Computed properties of Cu2TlAlSe4 (Aem2)

Cu2TlAlSe4 was built from Cu2TlAlSe4 (I-42m) by rearranging the Al and Cu atoms into a pattern of space group Aem2.

How was it computed?
We optimised the atoms and lattice with plane-wave r2SCAN in VASP, keeping the symmetry. For comparison we relaxed it with PBEsol (VASP) and the machine-learned potential MACE-MPA-0.

Computing times, on virtual CPUs of a shared Intel Xeon server
Method | k-points | One run
r2SCAN (VASP) | 5×5×4 | not given
r2SCAN (GPAW) | 5×5×4 | 21 min on 8 CPUs
PBEsol (VASP) | 5×5×4 | not given
TM (VASP) | 5×5×4 | not given
MACE-MPA-0 | n/a | under 1 s on 1 CPU
One run is the wall time to compute the 16-atom cell from scratch, at fixed geometry with those k-points, plus any analysis of its bands, orbitals and charges, which differs between methods.

The density of states is a broadened average over interpolated bands, and can be 20% or more from the value at the Fermi level itself.

Where are the atoms?
The crystal is orthorhombic, Aem2 (No. 39), with a = 8.098 Å, b = 8.085 Å, c = 11.598 Å. Its sites are Cu 4c (0.245, 1/4, 0.2507), 4b (1/2, 0, 0.4908); Al 4a (0, 0, 0.0092); Se 8d (0.252, 0.024, 0.1147), 4c (0.013, 1/4, 0.3868), 4c (0.467, 1/4, 0.3850); Tl 4c (0.723, 1/4, 0.2482).

What is known of its stability?
At 0 K, MACE-MPA-0 finds no imaginary vibration at the zone centre. In r2SCAN another ordering, of space group Fmm2, lies 31 meV/atom lower.

What does the calculation predict?
Property | Method and value
Formation energy (eV/atom) | r2SCAN gives −0.494, PBEsol gives −0.372, MACE-MPA-0 gives −0.407
Volume per atom (Å³) | r2SCAN gives 23.73, PBEsol gives 23.31, MACE-MPA-0 gives 24.45
Bulk modulus (GPa) | MACE-MPA-0 gives 48
Density of states within 0.4 eV of E_F (states/eV per atom) | r2SCAN gives 0.16, PBEsol gives 0.18

It has no band gap in r2SCAN, and the states at the Fermi level are mainly Se p and Cu d.